Relaxed structures: Ti

In pure Ti, every Ti atom was replaced by Zr or Hg. Each began in the structure of Ti, and the atoms and the lattice relaxed within its symmetry.

Ti (P6/mmm), relaxed in AM05 (VASP):
{"group": "P6/mmm", "cell": {"a": 4.51, "c": 2.796}, "sites": [["Ti", "1a", 0, 0, 0], ["Ti", "2d", "1/3", "2/3", 0.5]]}

Zr (P6/mmm), relaxed in PBEsol (Quantum ESPRESSO):
{"group": "P6/mmm", "cell": {"a": 4.969, "c": 3.113}, "sites": [["Zr", "1a", 0, 0, 0], ["Zr", "2d", "1/3", "2/3", 0.5]]}

Zr (P6/mmm), relaxed in AM05 (VASP):
{"group": "P6/mmm", "cell": {"a": 4.975, "c": 3.115}, "sites": [["Zr", "1a", 0, 0, 0], ["Zr", "2d", "1/3", "2/3", 0.5]]}

Zr (P6/mmm), relaxed in PBE (CP2K):
{"group": "P6/mmm", "cell": {"a": 5.069, "c": 3.163}, "sites": [["Zr", "1a", 0, 0, 0], ["Zr", "2d", "1/3", "2/3", 0.5]]}

Hg (P6/mmm), unstable to distortion according to a learned potential, relaxed in PBEsol (Quantum ESPRESSO):
{"group": "P6/mmm", "cell": {"a": 5.224, "c": 3.081}, "sites": [["Hg", "1a", 0, 0, 0], ["Hg", "2d", "1/3", "2/3", 0.5]]}

Hg (P6/mmm), unstable to distortion according to a learned potential, relaxed in AM05 (VASP):
{"group": "P6/mmm", "cell": {"a": 5.275, "c": 3.122}, "sites": [["Hg", "1a", 0, 0, 0], ["Hg", "2d", "1/3", "2/3", 0.5]]}

Hg (P6/mmm), unstable to distortion according to a learned potential, relaxed in r2SCAN (GPAW):
{"group": "P6/mmm", "cell": {"a": 5.412, "c": 3.202}, "sites": [["Hg", "1a", 0, 0, 0], ["Hg", "2d", "1/3", "2/3", 0.5]]}
